Relaxed structures: InSb

In InSb, one In atom in 18 was replaced by Mn or Te. All runs used one cell of 36 atoms, in which the atoms and the lattice relaxed.

InSb (P3m1), relaxed in HISS (our DFT code):
{"group": "P3m1", "cell": {"a": 4.589, "c": 7.529}, "sites": [["In", "1b", "1/3", "2/3", 0.5004], ["In", "1c", "2/3", "1/3", 0.0004], ["Sb", "1b", "1/3", "2/3", 0.126], ["Sb", "1c", "2/3", "1/3", 0.6258]]}

Mn substituting for In in InSb (P3m1), 1 in 18, spin-polarized, relaxed in r2SCAN (our DFT code):
{"group": "R3m", "cell": {"a": 13.808, "c": 22.802}, "sites": [["In", "3a", 0, 0, 0.111], ["In", "3a", 0, 0, 0.4442], ["In", "9b", 0.1094, 0.2187, 0.6107], ["In", "9b", 0.1102, 0.5551, 0.9449], ["In", "9b", 0.1108, 0.5554, 0.6094], ["In", "18c", 0.0012, 0.3364, 0.445], ["Mn", "3a", 0, 0, 0.7769], ["Sb", "3a", 0, 0, 0.3199], ["Sb", "3a", 0, 0, 0.6578], ["Sb", "3a", 0, 0, 0.9865], ["Sb", "9b", 0.1066, 0.2132, 0.8187], ["Sb", "9b", 0.1104, 0.5552, 0.1529], ["Sb", "9b", 0.111, 0.5555, 0.8203], ["Sb", "18c", 0.0011, 0.3335, 0.6535]]}

Mn substituting for In in InSb (P3m1), 1 in 18, spin-polarized, relaxed in PBEsol (our DFT code):
{"group": "R3m", "cell": {"a": 13.709, "c": 22.666}, "sites": [["In", "3a", 0, 0, 0.4444], ["In", "3a", 0, 0, 0.7772], ["In", "9b", 0.109, 0.2181, 0.9445], ["In", "9b", 0.11, 0.555, 0.2784], ["In", "9b", 0.111, 0.222, 0.2756], ["In", "18c", 0.0016, 0.3366, 0.7782], ["Mn", "3a", 0, 0, 0.1103], ["Sb", "3a", 0, 0, 0.3199], ["Sb", "3a", 0, 0, 0.6531], ["Sb", "3a", 0, 0, 0.9937], ["Sb", "9b", 0.1045, 0.2091, 0.1512], ["Sb", "9b", 0.1107, 0.5553, 0.4866], ["Sb", "9b", 0.111, 0.5555, 0.1537], ["Sb", "18c", 0.0012, 0.3338, 0.9867]]}

Mn substituting for In in InSb (P3m1), 1 in 18, spin-polarized, relaxed in HSE06 (VASP):
{"group": "R3m", "cell": {"a": 13.802, "c": 22.725}, "sites": [["In", "3a", 0, 0, 0.4443], ["In", "3a", 0, 0, 0.7777], ["In", "9b", 0.1096, 0.2191, 0.9436], ["In", "9b", 0.1102, 0.5551, 0.2784], ["In", "9b", 0.1104, 0.5552, 0.9432], ["In", "18c", 0.0007, 0.3362, 0.7783], ["Mn", "3a", 0, 0, 0.1103], ["Sb", "3a", 0, 0, 0.3197], ["Sb", "3a", 0, 0, 0.6532], ["Sb", "3a", 0, 0, 0.9894], ["Sb", "9b", 0.108, 0.216, 0.1527], ["Sb", "9b", 0.1101, 0.5551, 0.4859], ["Sb", "9b", 0.111, 0.5555, 0.1537], ["Sb", "18c", 0.0001, 0.3344, 0.6535]]}

Te substituting for In in InSb (P3m1), 1 in 18, spin-polarized, relaxed in r2SCAN (our DFT code):
{"group": "R3m", "cell": {"a": 13.952, "c": 22.903}, "sites": [["In", "3a", 0, 0, 0.4407], ["In", "3a", 0, 0, 0.7769], ["In", "9b", 0.1072, 0.5536, 0.9461], ["In", "9b", 0.1099, 0.2198, 0.9446], ["In", "9b", 0.1108, 0.2216, 0.6098], ["In", "18c", 0.0047, 0.3362, 0.4429], ["Sb", "3a", 0, 0, 0.3157], ["Sb", "3a", 0, 0, 0.6521], ["Sb", "3a", 0, 0, 0.9872], ["Sb", "9b", 0.0918, 0.5459, 0.8224], ["Sb", "9b", 0.1105, 0.221, 0.4849], ["Sb", "9b", 0.1106, 0.2211, 0.8197], ["Sb", "18c", 0.002, 0.3342, 0.6523], ["Te", "3a", 0, 0, 0.1316]]}

Te substituting for In in InSb (P3m1), 1 in 18, spin-polarized, relaxed in PBEsol (our DFT code):
{"group": "R3m", "cell": {"a": 13.874, "c": 22.769}, "sites": [["In", "3a", 0, 0, 0.1076], ["In", "3a", 0, 0, 0.4438], ["In", "9b", 0.1078, 0.5539, 0.6135], ["In", "9b", 0.1103, 0.2206, 0.611], ["In", "9b", 0.1107, 0.2214, 0.2767], ["In", "18c", 0.0044, 0.336, 0.1097], ["Sb", "3a", 0, 0, 0.319], ["Sb", "3a", 0, 0, 0.653], ["Sb", "3a", 0, 0, 0.9827], ["Sb", "9b", 0.0936, 0.5468, 0.4895], ["Sb", "9b", 0.1103, 0.2206, 0.1518], ["Sb", "9b", 0.1107, 0.2213, 0.4864], ["Sb", "18c", 0.002, 0.3343, 0.319], ["Te", "3a", 0, 0, 0.7933]]}

Te substituting for In in InSb (P3m1), 1 in 18, spin-polarized, relaxed in HSE06 (our DFT code):
{"group": "R3m", "cell": {"a": 13.915, "c": 22.906}, "sites": [["In", "3a", 0, 0, 0.4418], ["In", "3a", 0, 0, 0.7769], ["In", "9b", 0.1076, 0.5538, 0.9465], ["In", "9b", 0.11, 0.2201, 0.9436], ["In", "9b", 0.1109, 0.2218, 0.61], ["In", "18c", 0.0039, 0.3356, 0.4429], ["Sb", "3a", 0, 0, 0.317], ["Sb", "3a", 0, 0, 0.6522], ["Sb", "3a", 0, 0, 0.9857], ["Sb", "9b", 0.0941, 0.547, 0.8228], ["Sb", "9b", 0.1107, 0.2214, 0.4853], ["Sb", "9b", 0.1108, 0.2216, 0.8191], ["Sb", "18c", 0.002, 0.3346, 0.6524], ["Te", "3a", 0, 0, 0.1304]]}

Te substituting for In in InSb (P3m1), 1 in 18, spin-polarized, relaxed in HISS (our DFT code):
{"group": "R3m", "cell": {"a": 13.818, "c": 22.742}, "sites": [["In", "3a", 0, 0, 0.4417], ["In", "3a", 0, 0, 0.7772], ["In", "9b", 0.1075, 0.5537, 0.9463], ["In", "9b", 0.1105, 0.221, 0.9435], ["In", "9b", 0.1109, 0.2218, 0.6101], ["In", "18c", 0.0036, 0.3352, 0.443], ["Sb", "3a", 0, 0, 0.3169], ["Sb", "3a", 0, 0, 0.6524], ["Sb", "3a", 0, 0, 0.984], ["Sb", "9b", 0.0935, 0.5468, 0.8226], ["Sb", "9b", 0.1107, 0.2213, 0.4854], ["Sb", "9b", 0.1111, 0.2221, 0.8191], ["Sb", "18c", 0.0018, 0.3344, 0.6526], ["Te", "3a", 0, 0, 0.1315]]}
